Relaxed structures: MnO

Biaxial strain was applied to MnO in the (001) plane. Positive strain is tensile. The atoms and the rest of the lattice relaxed, so that the only stress is the imposed one.

MnO (I-4m2), -1.5% biaxial strain in the (001) plane, spin-polarized, relaxed in LDA:
{"group": "I-4m2", "cell": {"a": 3.221, "c": 4.329}, "sites": [["Mn", "2a", 0, 0, 0], ["O", "2d", 0, 0.5, 0.75]]}

MnO (I-4m2), -0.75% biaxial strain in the (001) plane, spin-polarized, relaxed in LDA:
{"group": "I-4m2", "cell": {"a": 3.246, "c": 4.277}, "sites": [["Mn", "2a", 0, 0, 0], ["O", "2d", 0, 0.5, 0.75]]}

MnO (I-4m2), +0.75% biaxial strain in the (001) plane, spin-polarized, relaxed in LDA:
{"group": "I-4m2", "cell": {"a": 3.295, "c": 4.175}, "sites": [["Mn", "2a", 0, 0, 0], ["O", "2d", 0, 0.5, 0.75]]}

MnO (I-4m2), +1.5% biaxial strain in the (001) plane, spin-polarized, relaxed in LDA:
{"group": "I-4m2", "cell": {"a": 3.319, "c": 4.125}, "sites": [["Mn", "2a", 0, 0, 0], ["O", "2d", 0, 0.5, 0.75]]}

MnO (I-4m2), +1.5% biaxial strain in the (001) plane, other dimensions held, spin-polarized, relaxed in LDA:
{"group": "I-4m2", "cell": {"a": 3.319, "c": 4.225}, "sites": [["Mn", "2a", 0, 0, 0], ["O", "2d", 0, 0.5, 0.75]]}
